Relaxed structures: SnPbSeTe

Superlattices of SnPbSeTe and SnPbSeS were built with (001) interfaces. Each has n planes of Te and then n of S, and n was varied. Indices refer to the conventional cell of the ordered crystal (P4/mmm). Each stands free: its atoms and lattice relaxed, so the two kinds of layer share one in-plane lattice. The two pure crystals are given unstrained, in the same structure.

SnPbSeTe (P4/mmm), unstable to distortion according to a learned potential, relaxed in MS2 (GPAW):
{"group": "P4/mmm", "cell": {"a": 4.406, "c": 6.204}, "sites": [["Pb", "1a", 0, 0, 0], ["Se", "1b", 0, 0, 0.5], ["Sn", "1d", 0.5, 0.5, 0.5], ["Te", "1c", 0.5, 0.5, 0]]}

Sn2Pb2Se2TeS (P4/mmm), 1 + 1 superlattice, unstable to distortion according to a learned potential, relaxed in r2SCAN (VASP):
{"group": "P4/mmm", "cell": {"a": 4.359, "c": 12.268}, "sites": [["Pb", "1a", 0, 0, 0], ["Pb", "1b", 0, 0, 0.5], ["S", "1c", 0.5, 0.5, 0], ["Se", "2g", 0, 0, 0.2461], ["Sn", "2h", 0.5, 0.5, 0.237], ["Te", "1d", 0.5, 0.5, 0.5]]}

Sn2Pb2Se2TeS (P4/mmm), 1 + 1 superlattice, unstable to distortion according to a learned potential, relaxed in MS2 (GPAW):
{"group": "P4/mmm", "cell": {"a": 4.31, "c": 12.151}, "sites": [["Pb", "1a", 0, 0, 0], ["Pb", "1b", 0, 0, 0.5], ["S", "1c", 0.5, 0.5, 0], ["Se", "2g", 0, 0, 0.2469], ["Sn", "2h", 0.5, 0.5, 0.2386], ["Te", "1d", 0.5, 0.5, 0.5]]}

Sn2Pb2Se2TeS (P4/mmm), 2 + 2 superlattice, unstable to distortion according to a learned potential, relaxed in r2SCAN (VASP):
{"group": "P4/mmm", "cell": {"a": 4.357, "c": 24.562}, "sites": [["Pb", "2g", 0, 0, 0.123], ["Pb", "2g", 0, 0, 0.374], ["S", "2h", 0.5, 0.5, 0.1214], ["Se", "1a", 0, 0, 0], ["Se", "1b", 0, 0, 0.5], ["Se", "2g", 0, 0, 0.245], ["Sn", "1c", 0.5, 0.5, 0], ["Sn", "1d", 0.5, 0.5, 0.5], ["Sn", "2h", 0.5, 0.5, 0.239], ["Te", "2h", 0.5, 0.5, 0.3703]]}

Sn2Pb2Se2TeS (P4/mmm), 3 + 3 superlattice, unstable to distortion according to a learned potential, relaxed in r2SCAN (VASP):
{"group": "P4/mmm", "cell": {"a": 4.364, "c": 36.819}, "sites": [["Pb", "1a", 0, 0, 0], ["Pb", "1b", 0, 0, 0.5], ["Pb", "2g", 0, 0, 0.1636], ["Pb", "2g", 0, 0, 0.3312], ["S", "1c", 0.5, 0.5, 0], ["S", "2h", 0.5, 0.5, 0.1623], ["Se", "2g", 0, 0, 0.0813], ["Se", "2g", 0, 0, 0.2447], ["Se", "2g", 0, 0, 0.4147], ["Sn", "2h", 0.5, 0.5, 0.0805], ["Sn", "2h", 0.5, 0.5, 0.2401], ["Sn", "2h", 0.5, 0.5, 0.4138], ["Te", "1d", 0.5, 0.5, 0.5], ["Te", "2h", 0.5, 0.5, 0.3277]]}

Sn2Pb2Se2TeS (P4/mmm), 3 + 3 superlattice, unstable to distortion according to a learned potential, relaxed in PBE (VASP):
{"group": "P4/mmm", "cell": {"a": 4.389, "c": 37.051}, "sites": [["Pb", "1a", 0, 0, 0], ["Pb", "1b", 0, 0, 0.5], ["Pb", "2g", 0, 0, 0.1636], ["Pb", "2g", 0, 0, 0.3313], ["S", "1c", 0.5, 0.5, 0], ["S", "2h", 0.5, 0.5, 0.1622], ["Se", "2g", 0, 0, 0.0813], ["Se", "2g", 0, 0, 0.2447], ["Se", "2g", 0, 0, 0.4148], ["Sn", "2h", 0.5, 0.5, 0.0805], ["Sn", "2h", 0.5, 0.5, 0.2399], ["Sn", "2h", 0.5, 0.5, 0.4137], ["Te", "1d", 0.5, 0.5, 0.5], ["Te", "2h", 0.5, 0.5, 0.3276]]}

SnPbSeS (P4/mmm), unstable to distortion according to a learned potential, relaxed in r2SCAN (VASP):
{"group": "P4/mmm", "cell": {"a": 4.239, "c": 6.017}, "sites": [["Pb", "1a", 0, 0, 0], ["S", "1c", 0.5, 0.5, 0], ["Se", "1b", 0, 0, 0.5], ["Sn", "1d", 0.5, 0.5, 0.5]]}
